Computed properties of InBAl4P2Sb4 (Pmm2)

This crystal was modelled from GaAl2PSb2 (Imm2; itself made from AlSb by substitution) by replacing Ga by In, then making a 1 + 1 superlattice of In and B (001) planes (on the ordered crystal's own axes).

r2SCAN: meta-GGA DFT (our DFT code), gave the structure
HSE06: hybrid DFT (our DFT code), at the r2SCAN geometry
PBEsol: plane-wave DFT (our DFT code), relaxed for itself

Computing times, on virtual CPUs of a shared AMD EPYC server
Method | k-points | One run
r2SCAN (our DFT code) | 7×5×2 | 1.8 min on 1 CPU
r2SCAN (VASP) | 7×5×2 | not given
PBEsol (our DFT code) | 7×5×2 | 62 s on 1 CPU
rSCAN (GPAW) | 7×5×2 | not given
mTASK (VASP) | 7×5×2 | not given
HISS (our DFT code) | 4×3×1 | 91 s on 1 CPU
HSE06 (our DFT code) | 7×5×2 | 1.9 min on 4 CPUs
One run is the wall time to compute the 12-atom cell from scratch, at fixed geometry with those k-points, plus any analysis of its bands, orbitals and charges, which differs between methods.

A machine-learned potential finds that this structure, once disturbed, distorts and gains at least 22 meV per atom. Spin-orbit coupling is left out of the properties listed below, though the crystal holds Sb. The formation energy's elemental references include orthorhombic P.

Method | Band gap (eV) | Formation energy (eV/atom) | Volume per atom (Å³)
r2SCAN | 0.00 | −0.132 | 25.24
HSE06 | 0.26 | n/a | n/a
PBEsol | 0.00 | −0.009 | 24.80

It has no band gap in r2SCAN. The hybrid HISS in our DFT code disagrees on the band gap, giving 0.55 eV.

At 0 K, PBEsol finds it unstable, with imaginary vibration at the zone centre (down to 140i cm⁻¹).

The crystal is orthorhombic (Pmm2). Its primitive cell in POSCAR format:
InBAl4P2Sb4
1.0
-4.1384 0 0.0001
-0.0001 0 -5.845
0 -12.522 0
Al P B In Sb
4 2 1 1 4
Direct
0.5 0.5247 0.1361
0 0.0112 0.6658
0.5 0.5247 0.8639
0 0.0112 0.3342
0.5 0.8074 0
0 0.2085 0.5
0 0.9931 0
0.5 0.4609 0.5
0.5 0.7401 0.3212
0 0.2391 0.855
0.5 0.7401 0.6788
0 0.2391 0.145

Al has 1 P at 2.37 and 3 Sb at 2.61 to 2.72 Å; In has 2 P at 2.54 and 2 Sb at 2.77 Å; B has 2 P at 2.34 and 2 Sb at 2.32 Å.